Relaxed structures: LaS

Films of LaS with (001) faces were cut to different thicknesses. Each has the bulk's composition, and bare surfaces. The in-plane lattice was held at the bulk's, and all atoms relaxed.

LaS (Fm-3m), relaxed in PBEsol+D3(BJ) (GPAW):
{"group": "Fm-3m", "cell": {"a": 5.745}, "sites": [["La", "4a", 0, 0, 0], ["S", "4b", 0, 0, 0.5]]}

LaS (Fm-3m), relaxed in r2SCAN+D3(BJ) (GPAW):
{"group": "Fm-3m", "cell": {"a": 5.859}, "sites": [["La", "4a", 0, 0, 0], ["S", "4b", 0, 0, 0.5]]}

The (001) surface of LaS (Fm-3m), 5.8 Å film, relaxed in PBEsol (VASP):
4
Lattice="4.1036 0 0 0 4.1036 0 0 0 15.9019" pbc="T T F"
S 0 0 6.363
La 2.052 2.052 6.666
La 0 0 9.236
S 2.052 2.052 9.539

The (001) surface of LaS (Fm-3m), 5.8 Å film, relaxed in PBEsol+D3(BJ) (GPAW):
4
Lattice="4.0623 0 0 0 4.0623 0 0 0 15.9019" pbc="T T F"
S 0 0 6.36
La 2.031 2.031 6.666
La 0 0 9.236
S 2.031 2.031 9.542

The (001) surface of LaS (Fm-3m), 8.7 Å film, relaxed in PBEsol (VASP):
6
Lattice="4.1036 0 0 0 4.1036 0 0 0 18.8038" pbc="T T F"
S 0 0 6.378
La 2.052 2.052 6.663
La 0 0 9.402
S 2.052 2.052 9.402
La 2.052 2.052 12.141
S 0 0 12.426

The (001) surface of LaS (Fm-3m), 11.6 Å film, relaxed in PBEsol (VASP):
8
Lattice="4.1036 0 0 0 4.1036 0 0 0 21.7056" pbc="T T F"
S 0 0 6.398
La 2.052 2.052 6.649
La 0 0 9.39
S 2.052 2.052 9.428
S 0 0 12.277
La 2.052 2.052 12.315
La 0 0 15.057
S 2.052 2.052 15.307

The (001) surface of LaS (Fm-3m), 14.5 Å film, relaxed in PBEsol (VASP):
10
Lattice="4.1036 0 0 0 4.1036 0 0 0 24.6075" pbc="T T F"
S 0 0 6.384
La 2.052 2.052 6.655
La 0 0 9.379
S 2.052 2.052 9.433
S 0 0 12.304
La 2.052 2.052 12.304
La 0 0 15.229
S 2.052 2.052 15.174
La 2.052 2.052 17.952
S 0 0 18.223
